Relaxed structures: NiO

The amount of Li in NiO was varied, by putting it in place of one Ni atom in cells of 32, 16 and 8 atoms. In each cell the atoms and the lattice relaxed.

Li substituting for Ni in NiO (Fm-3m), 12.5% Li, spin-polarized, not the ground state, relaxed in PBEsol (Quantum ESPRESSO) (doubtful):
{"group": "Fm-3m", "cell": {"a": 8.141}, "sites": [["Li", "4a", 0, 0, 0], ["Ni", "4b", 0, 0, 0.5], ["Ni", "24d", 0, 0.25, 0.25], ["O", "8c", 0.25, 0.25, 0.25], ["O", "24e", 0, 0, 0.2518]]}

Li substituting for Ni in NiO (Fm-3m), 25% Li, spin-polarized, not the ground state, relaxed in PBEsol (Quantum ESPRESSO) (doubtful):
{"group": "Pm-3m", "cell": {"a": 4.016}, "sites": [["Li", "1a", 0, 0, 0], ["Ni", "3c", 0, 0.5, 0.5], ["O", "1b", 0.5, 0.5, 0.5], ["O", "3d", 0, 0, 0.5]]}
